Crystal record: Fe2B2Si (Cmcm)

The starting structure is that of Cr2B3 (Cmcm), with Cr replaced by Fe, and the B on one of its sites replaced by Si.

VASP relaxed the atoms and the lattice in PBE, with PBE PAW potentials (B, Si, Fe_pv), a 520 eV cutoff, Gaussian smearing of 0.1 eV and 9×8×9 k-points along the computed cell's own vectors. The spins are collinear and spin–orbit coupling is left out, so no moment has an orbital part. An atom's moment is the part within a sphere round it, so the atoms' moments needn't add up to the cell's. In a test, such moments on V to Ni lay typically 0.2 to 0.4 μB from measured ordered moments. In a test, a search of spin orders like the one below ended with antiparallel spins for three in four known antiferromagnets, and with parallel ones for seven in eight ferromagnets.

Computing times, on virtual CPUs of a shared Intel Xeon server
Method | k-points | Work | Runs | Total CPU time
PBE (VASP) | 9×8×9 | 1 cell of 10 atoms, relaxed | 7 | 4 h
A total includes any relaxation, mostly from another method's geometry, and further runs for band edges, spin states, other properties or references, whose cells and meshes can differ.

A machine-learned potential finds that the relaxed structure, once disturbed, distorts and gains about 96 meV per atom or more. The atoms moved far, or the cell changed much in shape, as it relaxed. So its bonds may not be those of the starting structure. The PBE formation energy is against the pure elements, each relaxed by the same method, and has no fitted corrections. In a test on known compounds, such values lay typically 0.05 eV per atom from measured enthalpies, and over 0.18 in one case of ten. It doesn't show whether the crystal is stable against other compounds.

Net spin moment of the 10-atom cell: PBE gives 4.87 μB
Formation energy: PBE gives −0.049 eV/atom
Volume: PBE gives 9.18 Å³ per atom

In PBE the state given has parallel spins, and no gap or one of under 0.1 eV. Its spins started with sizes of 3 μB on Fe. The crystal was first relaxed from a start with parallel spins, and two other patterns of signs were then tried at that geometry. The first state is the one given. The nearest other had antiparallel spins that cancel, and lay within 1 meV per atom of Fe of it, above or below. So small a difference leaves the true order open. The relaxation kept the symmetry of the atoms and their starting spins. Any distortions of under 0.02 Å were then averaged out.

The crystal is orthorhombic (Cmcm). Its 10-atom cell in POSCAR format:
Fe2B2Si
1.0
2.8434 0 0
0 0 3.4961
1.4217 -9.231 0
B Si Fe
4 2 4
Direct
0.977 0.75 0.0459
0.023 0.25 0.9541
0.8871 0.75 0.2257
0.1129 0.25 0.7743
0.1767 0.75 0.6466
0.8233 0.25 0.3534
0.5631 0.75 0.8739
0.4369 0.25 0.1261
0.3032 0.75 0.3937
0.6968 0.25 0.6063

Spin moments in μB, in the same order of atoms:
PBE: 0.01 0.01 0.03 0.03 0.00 0.00 1.81 1.81 0.64 0.64